Triclinic Sb4CoNi3O12 from first principles

The starting structure is that of BiNiO3 (P-1), with the Ni on one of its sites replaced by Co, and Bi replaced by Sb.

VASP relaxed the atoms and the lattice in PBE+U, with PBE PAW potentials (O, Co, Ni_pv, Sb), a 520 eV cutoff, Gaussian smearing of 0.05 eV, U = 3.32 eV on Co d, U = 6.2 eV on Ni d and 4×4×3 k-points along the computed cell's own vectors. r2SCAN was run once at that geometry, with no U, from the same starting spins. The spins are collinear and spin–orbit coupling is left out, so no moment has an orbital part. An atom's moment is the part within a sphere round it, so the atoms' moments needn't add up to the cell's. In a test, such moments on V to Ni lay typically 0.2 to 0.4 μB from measured ordered moments. In a test, a search of spin orders like the one below ended with antiparallel spins for three in four known antiferromagnets, and with parallel ones for seven in eight ferromagnets.

Computing times, on virtual CPUs of a shared server
Method | k-points | Work | Runs | Total CPU time
PBE+U (VASP) | 4×4×3 | 1 cell of 20 atoms, relaxed | 14 | 16 h
r2SCAN (VASP) | 4×4×3 | 1 cell of 20 atoms, fixed geometry | 1 | 62 min
A total includes any relaxation, mostly from another method's geometry, and further runs for band edges, spin states, other properties or references, whose cells and meshes can differ.

The PBE+U formation energy is against the pure elements, each relaxed by the same method but with no U on Co or Ni. It includes the fitted corrections of Wang et al. (2021) that the Materials Project uses: −0.687 eV for each O, −1.638 eV for each Co and −2.541 eV for each Ni. In a test on known compounds, such values lay typically 0.05 eV per atom from measured enthalpies, and over 0.18 in one case of ten. It doesn't show whether the crystal is stable against other compounds.

Property | Method and value
Net spin moment of the 20-atom cell | PBE+U gives 1.00 μB, r2SCAN gives 1.00 μB
Formation energy | PBE+U gives −1.556 eV/atom
Volume | PBE+U gives 11.87 Å³ per atom

In PBE+U the state given has antiparallel spins that don't cancel, and a gap at the computed k-points. Its spins started with sizes of 4 μB on Co and 3 μB on Ni. The crystal was first relaxed from a start with parallel spins, and two other patterns of signs were then tried at that geometry. The lower lay 27 meV per atom of Co or Ni below the first state, so it was relaxed in its turn and is the one given. The first had parallel spins, with a net moment of 9.00 μB for this cell. An order that wasn't tried may lie lower. The relaxation kept the symmetry of the atoms and their starting spins. Any distortions of under 0.02 Å were then averaged out.

The crystal is triclinic, P-1 (No. 2), with a = 5.443 Å, b = 5.629 Å, c = 7.784 Å, α = 86.8°, β = 89.5°, γ = 85.2°. These and the sites are of the conventional cell, and the computed one has 20 atoms.

Element | Site | Position | Spin moment in PBE+U (μB) | Spin moment in r2SCAN (μB)
O | 2i | 0.1738, 0.4460, 0.7482 | 0.01 | 0.00
O | 2i | 0.6206, 0.1036, 0.2284 | 0.00 | −0.01
O | 2i | 0.1491, 0.1570, 0.0234 | 0.00 | 0.00
O | 2i | 0.3126, 0.6481, 0.1092 | 0.00 | 0.00
O | 2i | 0.2253, 0.2477, 0.3917 | 0.01 | 0.00
O | 2i | 0.3443, 0.6888, 0.4641 | 0.00 | −0.01
Co | 1g | 0, 1/2, 1/2 | 2.68 | 2.62
Ni | 1d | 1/2, 0, 0 | 1.78 | 1.65
Ni | 1c | 0, 1/2, 0 | −1.78 | −1.65
Ni | 1f | 1/2, 0, 1/2 | −1.76 | −1.62
Sb | 2i | 0.0034, 0.0612, 0.7819 | 0.00 | 0.00
Sb | 2i | 0.4929, 0.4447, 0.2944 | 0.00 | 0.00